Relaxed structures: PtNi5

A uniaxial stress strained PtNi5 along [010]. Positive strain is tensile. Indices refer to the conventional cell of the ordered crystal (P2/m). On the cubic axes of the simpler crystal in which Ni and Pt aren't told apart, [010] is of the type <110>. The atoms and the rest of the lattice relaxed, so that the only stress is the imposed one.

PtNi5 (P2/m), +0.75% uniaxial strain along [010], spin-polarized, relaxed in PBE (VASP):
{"group": "P2/m", "cell": {"a": 4.377, "b": 2.625, "c": 6.204, "beta": 91.02}, "sites": [["Ni", "1e", 0.5, 0.5, 0], ["Ni", "2m", 0.3378, 0, 0.6614], ["Ni", "2n", 0.1715, 0.5, 0.3433], ["Pt", "1a", 0, 0, 0]]}

PtNi5 (P2/m), +1.5% uniaxial strain along [010], spin-polarized, relaxed in PBE (VASP):
{"group": "P2/m", "cell": {"a": 4.363, "b": 2.644, "c": 6.193, "beta": 91.27}, "sites": [["Ni", "1e", 0.5, 0.5, 0], ["Ni", "2m", 0.3376, 0, 0.6614], ["Ni", "2n", 0.1717, 0.5, 0.3434], ["Pt", "1a", 0, 0, 0]]}

PtNi5 (P2/m), +2.25% uniaxial strain along [010], spin-polarized, relaxed in PBE (VASP):
{"group": "P2/m", "cell": {"a": 4.349, "b": 2.664, "c": 6.182, "beta": 91.53}, "sites": [["Ni", "1e", 0.5, 0.5, 0], ["Ni", "2m", 0.3374, 0, 0.6615], ["Ni", "2n", 0.172, 0.5, 0.3436], ["Pt", "1a", 0, 0, 0]]}

PtNi5 (P2/m), +2.25% uniaxial strain along [010], other dimensions held, spin-polarized, relaxed in PBE (VASP):
{"group": "P2/m", "cell": {"a": 4.39, "b": 2.664, "c": 6.214, "beta": 90.76}, "sites": [["Ni", "1e", 0.5, 0.5, 0], ["Ni", "2m", 0.3372, 0, 0.6609], ["Ni", "2n", 0.172, 0.5, 0.3428], ["Pt", "1a", 0, 0, 0]]}
